Relaxed structures: Ti3Ir

In Ti3Ir, one Ti atom in 24 was replaced by Nb, Hf or Ta. All runs used one cell of 32 atoms, in which the atoms and the lattice relaxed.

Ti3Ir (Pm-3n), relaxed in r2SCAN+rVV10:
{"group": "Pm-3n", "cell": {"a": 4.981}, "sites": [["Ir", "2a", 0, 0, 0], ["Ti", "6d", 0, 0.25, 0.5]]}

Nb substituting for Ti in Ti3Ir (Pm-3n), 1 in 24, relaxed in r2SCAN:
{"group": "I-4m2", "cell": {"a": 10.09, "c": 9.84}, "sites": [["Ir", "8i", 0, 0.2478, 0.8743], ["Ir", "8i", 0, 0.2507, 0.3752], ["Nb", "2d", 0, 0.5, 0.75], ["Ti", "2a", 0, 0, 0], ["Ti", "2b", 0, 0, 0.5], ["Ti", "2c", 0, 0.5, 0.25], ["Ti", "4e", 0, 0, 0.2492], ["Ti", "4f", 0, 0.5, 0.5013], ["Ti", "16j", 0.1248, 0.2489, 0.1243], ["Ti", "16j", 0.1259, 0.2473, 0.6251]]}

Nb substituting for Ti in Ti3Ir (Pm-3n), 1 in 24, relaxed in PBEsol:
{"group": "I-4m2", "cell": {"a": 9.949, "c": 9.875}, "sites": [["Ir", "8i", 0, 0.248, 0.8747], ["Ir", "8i", 0, 0.2503, 0.3749], ["Nb", "2d", 0, 0.5, 0.75], ["Ti", "2a", 0, 0, 0], ["Ti", "2b", 0, 0, 0.5], ["Ti", "2c", 0, 0.5, 0.25], ["Ti", "4e", 0, 0, 0.2493], ["Ti", "4f", 0, 0.5, 0.5003], ["Ti", "16j", 0.1247, 0.2495, 0.1245], ["Ti", "16j", 0.1254, 0.2484, 0.6249]]}

Nb substituting for Ti in Ti3Ir (Pm-3n), 1 in 24, relaxed in HSE06 (doubtful: the cells may differ in a second way, such as a distortion that only some of them made, so their differences needn't come from the stated change):
{"group": "I-4m2", "cell": {"a": 10.177, "c": 9.619}, "sites": [["Ir", "8i", 0, 0.248, 0.8737], ["Ir", "8i", 0, 0.2517, 0.3756], ["Nb", "2d", 0, 0.5, 0.75], ["Ti", "2a", 0, 0, 0], ["Ti", "2b", 0, 0, 0.5], ["Ti", "2c", 0, 0.5, 0.25], ["Ti", "4e", 0, 0, 0.2503], ["Ti", "4f", 0, 0.5, 0.5011], ["Ti", "16j", 0.1252, 0.2459, 0.1249], ["Ti", "16j", 0.1269, 0.2466, 0.6243]]}

Hf substituting for Ti in Ti3Ir (Pm-3n), 1 in 24, relaxed in r2SCAN:
{"group": "I-4m2", "cell": {"a": 9.987, "c": 10.102}, "sites": [["Hf", "2d", 0, 0.5, 0.75], ["Ir", "8i", 0, 0.2479, 0.8765], ["Ir", "8i", 0, 0.249, 0.3742], ["Ti", "2a", 0, 0, 0], ["Ti", "2b", 0, 0, 0.5], ["Ti", "2c", 0, 0.5, 0.25], ["Ti", "4e", 0, 0, 0.2506], ["Ti", "4f", 0, 0.5, 0.0081], ["Ti", "16j", 0.1251, 0.2476, 0.1255], ["Ti", "16j", 0.1253, 0.2463, 0.6237]]}

Hf substituting for Ti in Ti3Ir (Pm-3n), 1 in 24, relaxed in PBEsol:
{"group": "I-4m2", "cell": {"a": 9.916, "c": 10.002}, "sites": [["Hf", "2d", 0, 0.5, 0.75], ["Ir", "8i", 0, 0.2478, 0.8763], ["Ir", "8i", 0, 0.2491, 0.3744], ["Ti", "2a", 0, 0, 0], ["Ti", "2b", 0, 0, 0.5], ["Ti", "2c", 0, 0.5, 0.25], ["Ti", "4e", 0, 0, 0.251], ["Ti", "4f", 0, 0.5, 0.0086], ["Ti", "16j", 0.125, 0.2483, 0.1256], ["Ti", "16j", 0.1254, 0.2473, 0.6237]]}

Hf substituting for Ti in Ti3Ir (Pm-3n), 1 in 24, relaxed in HSE06 (doubtful: the cells may differ in a second way, such as a distortion that only some of them made, so their differences needn't come from the stated change):
{"group": "I-4m2", "cell": {"a": 9.916, "c": 10.194}, "sites": [["Hf", "2d", 0, 0.5, 0.75], ["Ir", "8i", 0, 0.2481, 0.8771], ["Ir", "8i", 0, 0.2491, 0.3741], ["Ti", "2a", 0, 0, 0], ["Ti", "2b", 0, 0, 0.5], ["Ti", "2c", 0, 0.5, 0.25], ["Ti", "4e", 0, 0, 0.2497], ["Ti", "4f", 0, 0.5, 0.007], ["Ti", "16j", 0.1252, 0.2405, 0.624], ["Ti", "16j", 0.1255, 0.2428, 0.1251]]}

Ta substituting for Ti in Ti3Ir (Pm-3n), 1 in 24, relaxed in r2SCAN:
{"group": "I-4m2", "cell": {"a": 10.016, "c": 9.978}, "sites": [["Ir", "8i", 0, 0.2488, 0.8744], ["Ir", "8i", 0, 0.25, 0.3747], ["Ta", "2d", 0, 0.5, 0.75], ["Ti", "2a", 0, 0, 0], ["Ti", "2b", 0, 0, 0.5], ["Ti", "2c", 0, 0.5, 0.25], ["Ti", "4e", 0, 0, 0.25], ["Ti", "4f", 0, 0.5, 0.002], ["Ti", "16j", 0.1248, 0.2491, 0.1247], ["Ti", "16j", 0.1252, 0.249, 0.6247]]}

Ta substituting for Ti in Ti3Ir (Pm-3n), 1 in 24, relaxed in PBEsol:
{"group": "I-4m2", "cell": {"a": 9.92, "c": 9.933}, "sites": [["Ir", "8i", 0, 0.2491, 0.8748], ["Ir", "8i", 0, 0.2497, 0.3745], ["Ta", "2d", 0, 0.5, 0.75], ["Ti", "2a", 0, 0, 0], ["Ti", "2b", 0, 0, 0.5], ["Ti", "2c", 0, 0.5, 0.25], ["Ti", "4e", 0, 0, 0.25], ["Ti", "4f", 0, 0.5, 0.0031], ["Ti", "16j", 0.1249, 0.2491, 0.1249], ["Ti", "16j", 0.125, 0.2494, 0.6245]]}

Ta substituting for Ti in Ti3Ir (Pm-3n), 1 in 24, relaxed in r2SCAN+rVV10:
{"group": "I-4m2", "cell": {"a": 9.996, "c": 9.933}, "sites": [["Ir", "8i", 0, 0.2488, 0.8744], ["Ir", "8i", 0, 0.25, 0.3747], ["Ta", "2d", 0, 0.5, 0.75], ["Ti", "2a", 0, 0, 0], ["Ti", "2b", 0, 0, 0.5], ["Ti", "2c", 0, 0.5, 0.25], ["Ti", "4e", 0, 0, 0.25], ["Ti", "4f", 0, 0.5, 0.0023], ["Ti", "16j", 0.1248, 0.249, 0.1248], ["Ti", "16j", 0.1253, 0.249, 0.6246]]}

Ta substituting for Ti in Ti3Ir (Pm-3n), 1 in 24, relaxed in HSE06 (doubtful: the cells may differ in a second way, such as a distortion that only some of them made, so their differences needn't come from the stated change):
{"group": "I-4m2", "cell": {"a": 10.153, "c": 9.66}, "sites": [["Ir", "8i", 0, 0.2493, 0.874], ["Ir", "8i", 0, 0.2508, 0.375], ["Ta", "2d", 0, 0.5, 0.75], ["Ti", "2a", 0, 0, 0], ["Ti", "2b", 0, 0, 0.5], ["Ti", "2c", 0, 0.5, 0.25], ["Ti", "4e", 0, 0, 0.2514], ["Ti", "4f", 0, 0.5, 0.0038], ["Ti", "16j", 0.1257, 0.2445, 0.1257], ["Ti", "16j", 0.1265, 0.2472, 0.6235]]}
